Relaxed structures: PbZrO3

In PbZrO3, a fraction x of the Zr atoms was replaced by Ti. Every composition used one cell of 10 atoms with 2 of these sites, and the atoms and the lattice relaxed.

Pb2ZrTiO6 (Imm2), relaxed in PBE (Quantum ESPRESSO):
{"group": "Imm2", "cell": {"a": 5.806, "b": 8.098, "c": 5.917}, "sites": [["O", "4c", 0.2336, 0.5, 0.7912], ["O", "4c", 0.2481, 0.5, 0.3003], ["O", "4d", 0, 0.2576, 0.5527], ["Pb", "4d", 0, 0.2585, 0.9596], ["Ti", "2b", 0, 0.5, 0.5001], ["Zr", "2a", 0, 0, 0.5064]]}
